Relaxed structures: SnSeTe

A uniaxial stress strained SnSeTe along [1-100]. Positive strain is tensile. The atoms and the rest of the lattice relaxed, so that the only stress is the imposed one.

SnSeTe (P3m1), -0.75% uniaxial strain along [1-100], relaxed in PBE+D3(BJ) (VASP):
{"group": "Cm", "cell": {"a": 7.076, "b": 4.121, "c": 5.572, "beta": 90.37}, "sites": [["Se", "2a", 0.0004, 0, 0.2961], ["Sn", "2a", 0.3333, 0, 0.0123], ["Te", "2a", 0.1663, 0.5, 0.6917]]}

SnSeTe (P3m1), -1.5% uniaxial strain along [1-100], relaxed in PBE+D3(BJ) (VASP):
{"group": "Cm", "cell": {"a": 7.022, "b": 4.123, "c": 5.601, "beta": 90.73}, "sites": [["Se", "2a", 0.0008, 0, 0.2953], ["Sn", "2a", 0.3332, 0, 0.0123], ["Te", "2a", 0.1659, 0.5, 0.6924]]}

SnSeTe (P3m1), -2.25% uniaxial strain along [1-100], relaxed in PBE+D3(BJ) (VASP):
{"group": "Cm", "cell": {"a": 6.969, "b": 4.123, "c": 5.638, "beta": 91.24}, "sites": [["Se", "2a", 0.0017, 0, 0.2942], ["Sn", "2a", 0.3332, 0, 0.0123], ["Te", "2a", 0.1651, 0.5, 0.6934]]}

SnSeTe (P3m1), -2.25% uniaxial strain along [1-100], other dimensions held, relaxed in PBE+D3(BJ) (VASP):
{"group": "Cm", "cell": {"a": 6.969, "b": 4.116, "c": 5.548, "beta": 90.0}, "sites": [["Se", "2a", 0.499, 0.5, 0.7026], ["Sn", "2a", 0.3328, 0, 0.9876], ["Te", "2a", 0.1682, 0.5, 0.3097]]}
